Relaxed structures: Sn4Ge2HfSiO16

Shear strain was applied to Sn4Ge2HfSiO16 between [001] and [010]. The strain is the decrease of the right angle between them, in hundredths of a radian. Indices refer to the conventional cell of the ordered crystal (Fmmm). Only the atoms relaxed in the strained cells.

Sn4Ge2HfSiO16 (Fmmm), +1.2% shear strain between [001] and [010], relaxed in r2SCAN (VASP):
{"group": "C2/m", "cell": {"a": 12.915, "b": 6.153, "c": 9.168, "beta": 134.08}, "sites": [["Ge", "4e", 0.25, 0.25, 0], ["Hf", "2d", 0, 0.5, 0.5], ["O", "4i", 0.1382, 0.5, 0.3045], ["O", "4i", 0.1512, 0, 0.8015], ["O", "4i", 0.1598, 0.5, 0.8183], ["O", "4i", 0.1663, 0, 0.304], ["O", "8j", 0.0905, 0.217, 0.4988], ["O", "8j", 0.1037, 0.2502, 0.9994], ["Si", "2c", 0, 0, 0.5], ["Sn", "2a", 0, 0, 0], ["Sn", "2b", 0, 0.5, 0], ["Sn", "4f", 0.25, 0.25, 0.5]]}

Sn4Ge2HfSiO16 (Fmmm), +1.2% shear strain between [001] and [010], relaxed in PBE (VASP):
{"group": "C2/m", "cell": {"a": 13.088, "b": 6.214, "c": 9.291, "beta": 134.09}, "sites": [["Ge", "4e", 0.25, 0.25, 0], ["Hf", "2c", 0, 0, 0.5], ["O", "4i", 0.1378, 0, 0.3052], ["O", "4i", 0.1518, 0.5, 0.8027], ["O", "4i", 0.1592, 0, 0.8171], ["O", "4i", 0.1673, 0.5, 0.3046], ["O", "8j", 0.0898, 0.2827, 0.4989], ["O", "8j", 0.1032, 0.2499, 0.9994], ["Si", "2d", 0, 0.5, 0.5], ["Sn", "2a", 0, 0, 0], ["Sn", "2b", 0, 0.5, 0], ["Sn", "4f", 0.25, 0.25, 0.5]]}

Sn4Ge2HfSiO16 (Fmmm), +2.4% shear strain between [001] and [010], relaxed in r2SCAN (VASP):
{"group": "C2/m", "cell": {"a": 12.915, "b": 6.153, "c": 9.113, "beta": 133.73}, "sites": [["Ge", "4e", 0.25, 0.25, 0], ["Hf", "2d", 0, 0.5, 0.5], ["O", "4i", 0.1387, 0.5, 0.3048], ["O", "4i", 0.1518, 0, 0.8016], ["O", "4i", 0.1605, 0.5, 0.8182], ["O", "4i", 0.1666, 0, 0.3037], ["O", "8j", 0.0898, 0.217, 0.4974], ["O", "8j", 0.1033, 0.2503, 0.9985], ["Si", "2c", 0, 0, 0.5], ["Sn", "2a", 0, 0, 0], ["Sn", "2b", 0, 0.5, 0], ["Sn", "4f", 0.25, 0.25, 0.5]]}

Sn4Ge2HfSiO16 (Fmmm), +2.4% shear strain between [001] and [010], relaxed in PBE (VASP):
{"group": "C2/m", "cell": {"a": 13.089, "b": 6.214, "c": 9.235, "beta": 133.74}, "sites": [["Ge", "4e", 0.25, 0.25, 0], ["Hf", "2c", 0, 0, 0.5], ["O", "4i", 0.1381, 0, 0.3055], ["O", "4i", 0.1523, 0.5, 0.8028], ["O", "4i", 0.1598, 0, 0.8171], ["O", "4i", 0.1674, 0.5, 0.3043], ["O", "8j", 0.0892, 0.2827, 0.4977], ["O", "8j", 0.1029, 0.2497, 0.9988], ["Si", "2d", 0, 0.5, 0.5], ["Sn", "2a", 0, 0, 0], ["Sn", "2b", 0, 0.5, 0], ["Sn", "4f", 0.25, 0.25, 0.5]]}

Sn4Ge2HfSiO16 (Fmmm), +3.6% shear strain between [001] and [010], relaxed in r2SCAN (VASP):
{"group": "C2/m", "cell": {"a": 12.917, "b": 6.153, "c": 9.058, "beta": 133.38}, "sites": [["Ge", "4e", 0.25, 0.25, 0], ["Hf", "2d", 0, 0.5, 0.5], ["O", "4i", 0.1394, 0.5, 0.305], ["O", "4i", 0.1526, 0, 0.8016], ["O", "4i", 0.1612, 0.5, 0.8181], ["O", "4i", 0.167, 0, 0.3034], ["O", "8j", 0.089, 0.217, 0.4958], ["O", "8j", 0.1027, 0.2503, 0.9973], ["Si", "2c", 0, 0, 0.5], ["Sn", "2a", 0, 0, 0], ["Sn", "2b", 0, 0.5, 0], ["Sn", "4f", 0.25, 0.25, 0.5]]}

Sn4Ge2HfSiO16 (Fmmm), +3.6% shear strain between [001] and [010], relaxed in PBE (VASP):
{"group": "C2/m", "cell": {"a": 13.09, "b": 6.214, "c": 9.178, "beta": 133.39}, "sites": [["Ge", "4e", 0.25, 0.25, 0], ["Hf", "2c", 0, 0, 0.5], ["O", "4i", 0.1388, 0, 0.3058], ["O", "4i", 0.1531, 0.5, 0.8029], ["O", "4i", 0.1606, 0, 0.817], ["O", "4i", 0.1678, 0.5, 0.304], ["O", "8j", 0.0885, 0.2828, 0.4961], ["O", "8j", 0.1022, 0.2496, 0.9975], ["Si", "2d", 0, 0.5, 0.5], ["Sn", "2a", 0, 0, 0], ["Sn", "2b", 0, 0.5, 0], ["Sn", "4f", 0.25, 0.25, 0.5]]}
